Relaxed structures: AlGaH6

In AlGaH6, one Al atom in 4 was replaced by Sn or Hg. All runs used one cell of 32 atoms, in which the atoms and the lattice relaxed.

AlGaH6 (Imma), relaxed in PBE (GPAW):
{"group": "Imma", "cell": {"a": 6.494, "b": 6.578, "c": 9.265}, "sites": [["Al", "4d", 0.25, 0.25, 0.75], ["Ga", "4b", 0, 0, 0.5], ["H", "4e", 0, 0.25, 0.4309], ["H", "4e", 0, 0.25, 0.8155], ["H", "16j", 0.1965, 0.0596, 0.6256]]}

Sn substituting for Al in AlGaH6 (Imma), 1 in 4, relaxed in PBE (GPAW):
{"group": "P2/m", "cell": {"a": 6.729, "b": 6.664, "c": 9.491, "beta": 91.95}, "sites": [["Al", "1d", 0.5, 0, 0], ["Al", "1f", 0, 0.5, 0.5], ["Al", "1h", 0.5, 0.5, 0.5], ["Ga", "4o", 0.2625, 0.2532, 0.7416], ["H", "2m", 0.2531, 0, 0.6827], ["H", "2m", 0.267, 0, 0.0748], ["H", "2n", 0.2496, 0.5, 0.439], ["H", "2n", 0.2578, 0.5, 0.8093], ["H", "4o", 0.0632, 0.3092, 0.6177], ["H", "4o", 0.0693, 0.1987, 0.8686], ["H", "4o", 0.4433, 0.1861, 0.8769], ["H", "4o", 0.451, 0.3097, 0.6224], ["Sn", "1a", 0, 0, 0]]}

Hg substituting for Al in AlGaH6 (Imma), 1 in 4, relaxed in PBE (GPAW):
{"group": "P2/m", "cell": {"a": 6.673, "b": 6.648, "c": 9.453, "beta": 91.34}, "sites": [["Al", "1d", 0.5, 0, 0], ["Al", "1f", 0, 0.5, 0.5], ["Al", "1h", 0.5, 0.5, 0.5], ["Ga", "4o", 0.2572, 0.2519, 0.7454], ["H", "2m", 0.2577, 0, 0.682], ["H", "2m", 0.262, 0, 0.0702], ["H", "2n", 0.2505, 0.5, 0.4366], ["H", "2n", 0.2665, 0.5, 0.8126], ["H", "4o", 0.063, 0.3109, 0.6182], ["H", "4o", 0.0647, 0.1987, 0.8623], ["H", "4o", 0.4447, 0.3104, 0.6226], ["H", "4o", 0.4452, 0.1888, 0.8759], ["Hg", "1a", 0, 0, 0]]}
